Relaxed structures: MgPb2Se2Te

Biaxial strain was applied to MgPb2Se2Te in the (010) plane. Positive strain is tensile. Indices refer to the conventional cell of the ordered crystal (Imm2). The atoms and the rest of the lattice relaxed, so that the only stress is the imposed one.

MgPb2Se2Te (Imm2), -1.5% biaxial strain in the (010) plane, relaxed in PBEsol (VASP):
{"group": "Imm2", "cell": {"a": 4.148, "b": 6.189, "c": 12.609}, "sites": [["Mg", "2a", 0, 0, 0.6793], ["Pb", "2a", 0, 0, 0.3259], ["Pb", "2a", 0, 0, 0.9971], ["Se", "2b", 0, 0.5, 0.3156], ["Se", "2b", 0, 0.5, 0.6631], ["Te", "2b", 0, 0.5, 0.0189]]}

MgPb2Se2Te (Imm2), -0.75% biaxial strain in the (010) plane, relaxed in PBEsol (VASP):
{"group": "Imm2", "cell": {"a": 4.18, "b": 6.179, "c": 12.705}, "sites": [["Mg", "2a", 0, 0, 0.6793], ["Pb", "2a", 0, 0, 0.3257], ["Pb", "2a", 0, 0, 0.9975], ["Se", "2b", 0, 0.5, 0.3155], ["Se", "2b", 0, 0.5, 0.6632], ["Te", "2b", 0, 0.5, 0.0188]]}

MgPb2Se2Te (Imm2), +0.75% biaxial strain in the (010) plane, relaxed in PBEsol (VASP):
{"group": "Imm2", "cell": {"a": 4.243, "b": 6.158, "c": 12.897}, "sites": [["Mg", "2a", 0, 0, 0.6794], ["Pb", "2a", 0, 0, 0.3253], ["Pb", "2a", 0, 0, 0.9984], ["Se", "2b", 0, 0.5, 0.3151], ["Se", "2b", 0, 0.5, 0.6634], ["Te", "2b", 0, 0.5, 0.0184]]}

MgPb2Se2Te (Imm2), +1.5% biaxial strain in the (010) plane, relaxed in PBEsol (VASP):
{"group": "Imm2", "cell": {"a": 4.275, "b": 6.148, "c": 12.993}, "sites": [["Mg", "2a", 0, 0, 0.6795], ["Pb", "2a", 0, 0, 0.3251], ["Pb", "2a", 0, 0, 0.999], ["Se", "2b", 0, 0.5, 0.3148], ["Se", "2b", 0, 0.5, 0.6634], ["Te", "2b", 0, 0.5, 0.0182]]}

MgPb2Se2Te (Imm2), +1.5% biaxial strain in the (010) plane, other dimensions held, relaxed in PBEsol (VASP):
{"group": "Imm2", "cell": {"a": 4.275, "b": 6.168, "c": 12.993}, "sites": [["Mg", "2a", 0, 0, 0.6796], ["Pb", "2a", 0, 0, 0.3251], ["Pb", "2a", 0, 0, 0.9991], ["Se", "2b", 0, 0.5, 0.3147], ["Se", "2b", 0, 0.5, 0.6634], ["Te", "2b", 0, 0.5, 0.0181]]}
